Relaxed structures: Zn2SSe

In Zn2SSe, a fraction x of the Zn atoms was replaced by Mg. Every composition used one cell of 8 atoms with 4 of these sites, and the atoms and the lattice relaxed.

MgZn3S2Se2 (Fmm2), relaxed in PBEsol (GPAW):
{"group": "Fmm2", "cell": {"a": 7.854, "b": 7.91, "c": 11.122}, "sites": [["Mg", "4a", 0, 0, 0.8837], ["S", "8c", 0, 0.24, 0.5031], ["Se", "8d", 0.2427, 0, 0.2458], ["Zn", "4a", 0, 0, 0.3809], ["Zn", "8b", 0.25, 0.25, 0.1188]]}

MgZnSSe (I212121), relaxed in PBEsol (GPAW):
{"group": "I2_12_12_1", "cell": {"a": 5.653, "b": 5.673, "c": 11.211}, "sites": [["Mg", "4c", 0, 0.25, 0.1324], ["S", "4a", 0.2311, 0, 0.75], ["Se", "4b", 0.25, 0.484, 0.5], ["Zn", "4c", 0, 0.25, 0.6312]]}

Mg3ZnS2Se2 (Fmm2), relaxed in PBEsol (GPAW):
{"group": "Fmm2", "cell": {"a": 8.075, "b": 8.12, "c": 11.405}, "sites": [["Mg", "4a", 0, 0, 0.6187], ["Mg", "8b", 0.25, 0.25, 0.3821], ["S", "8d", 0.241, 0, 0.0031], ["Se", "8c", 0, 0.2415, 0.246], ["Zn", "4a", 0, 0, 0.1187]]}
